Relaxed structures: Mo2C

In Mo2C, every C atom was replaced by Si or Ge. Each began in the structure of Mo2C, and the atoms and the lattice relaxed within its symmetry.

Mo2C (P-31m), relaxed in TM (VASP):
{"group": "P-31m", "cell": {"a": 5.202, "c": 4.755}, "sites": [["C", "1a", 0, 0, 0], ["C", "2d", "1/3", "2/3", 0.5], ["Mo", "6k", 0, 0.3325, 0.2493]]}

Mo2Si (P-31m), relaxed in PBEsol (our DFT code):
{"group": "P-31m", "cell": {"a": 5.77, "c": 5.392}, "sites": [["Mo", "6k", 0, 0.389, 0.1847], ["Si", "1a", 0, 0, 0], ["Si", "2d", "1/3", "2/3", 0.5]]}

Mo2Si (P-31m), relaxed in TM (VASP):
{"group": "P-31m", "cell": {"a": 5.797, "c": 5.371}, "sites": [["Mo", "6k", 0, 0.3871, 0.1869], ["Si", "1a", 0, 0, 0], ["Si", "2d", "1/3", "2/3", 0.5]]}

Mo2Si (P-31m), relaxed in HSE06 (our DFT code):
{"group": "P-31m", "cell": {"a": 5.837, "c": 5.278}, "sites": [["Mo", "6k", 0, 0.3879, 0.1852], ["Si", "1a", 0, 0, 0], ["Si", "2d", "1/3", "2/3", 0.5]]}

Mo2Ge (P-31m), relaxed in PBEsol (our DFT code):
{"group": "P-31m", "cell": {"a": 5.587, "c": 6.024}, "sites": [["Ge", "1a", 0, 0, 0], ["Ge", "2d", "1/3", "2/3", 0.5], ["Mo", "6k", 0, 0.4016, 0.1717]]}

Mo2Ge (P-31m), relaxed in TM (VASP):
{"group": "P-31m", "cell": {"a": 5.589, "c": 6.069}, "sites": [["Ge", "1a", 0, 0, 0], ["Ge", "2d", "1/3", "2/3", 0.5], ["Mo", "6k", 0, 0.4011, 0.1726]]}
